Relaxed structures: PdAuPb4

Biaxial strain was applied to PdAuPb4 in the (001) plane. Positive strain is tensile. The atoms and the rest of the lattice relaxed, so that the only stress is the imposed one.

PdAuPb4 (I422), -2.4% biaxial strain in the (001) plane, relaxed in r2SCAN (VASP):
{"group": "I422", "cell": {"a": 6.967, "c": 6.092}, "sites": [["Au", "2a", 0, 0, 0], ["Pb", "8j", 0.1631, 0.3369, 0.75], ["Pd", "2b", 0, 0, 0.5]]}

PdAuPb4 (I422), -2.4% biaxial strain in the (001) plane, relaxed in PBE (GPAW):
{"group": "I422", "cell": {"a": 7.037, "c": 6.107}, "sites": [["Au", "2a", 0, 0, 0], ["Pb", "8j", 0.1626, 0.3374, 0.75], ["Pd", "2b", 0, 0, 0.5]]}

PdAuPb4 (I422), -1.2% biaxial strain in the (001) plane, relaxed in r2SCAN (VASP):
{"group": "I422", "cell": {"a": 7.053, "c": 5.978}, "sites": [["Au", "2a", 0, 0, 0], ["Pb", "8j", 0.1622, 0.3378, 0.75], ["Pd", "2b", 0, 0, 0.5]]}

PdAuPb4 (I422), -1.2% biaxial strain in the (001) plane, relaxed in PBE (GPAW):
{"group": "I422", "cell": {"a": 7.124, "c": 6.0}, "sites": [["Au", "2a", 0, 0, 0], ["Pb", "8j", 0.1618, 0.3382, 0.75], ["Pd", "2b", 0, 0, 0.5]]}

PdAuPb4 (I422), +1.2% biaxial strain in the (001) plane, relaxed in r2SCAN (VASP):
{"group": "I422", "cell": {"a": 7.224, "c": 5.799}, "sites": [["Au", "2b", 0, 0, 0.5], ["Pb", "8j", 0.1609, 0.3391, 0.25], ["Pd", "2a", 0, 0, 0]]}

PdAuPb4 (I422), +1.2% biaxial strain in the (001) plane, relaxed in PBE (GPAW):
{"group": "I422", "cell": {"a": 7.297, "c": 5.827}, "sites": [["Au", "2b", 0, 0, 0.5], ["Pb", "8j", 0.1605, 0.3395, 0.25], ["Pd", "2a", 0, 0, 0]]}

PdAuPb4 (I422), +2.4% biaxial strain in the (001) plane, relaxed in r2SCAN (VASP):
{"group": "I422", "cell": {"a": 7.31, "c": 5.722}, "sites": [["Au", "2b", 0, 0, 0.5], ["Pb", "8j", 0.1605, 0.3395, 0.25], ["Pd", "2a", 0, 0, 0]]}

PdAuPb4 (I422), +2.4% biaxial strain in the (001) plane, relaxed in PBE (GPAW):
{"group": "I422", "cell": {"a": 7.384, "c": 5.753}, "sites": [["Au", "2b", 0, 0, 0.5], ["Pb", "8j", 0.1601, 0.3399, 0.25], ["Pd", "2a", 0, 0, 0]]}

PdAuPb4 (I422), +2.4% biaxial strain in the (001) plane, other dimensions held, relaxed in r2SCAN (VASP):
{"group": "I422", "cell": {"a": 7.31, "c": 5.883}, "sites": [["Au", "2b", 0, 0, 0.5], ["Pb", "8j", 0.162, 0.338, 0.25], ["Pd", "2a", 0, 0, 0]]}

PdAuPb4 (I422), +2.4% biaxial strain in the (001) plane, other dimensions held, relaxed in PBE (GPAW):
{"group": "I422", "cell": {"a": 7.384, "c": 5.908}, "sites": [["Au", "2b", 0, 0, 0.5], ["Pb", "8j", 0.1616, 0.3384, 0.25], ["Pd", "2a", 0, 0, 0]]}
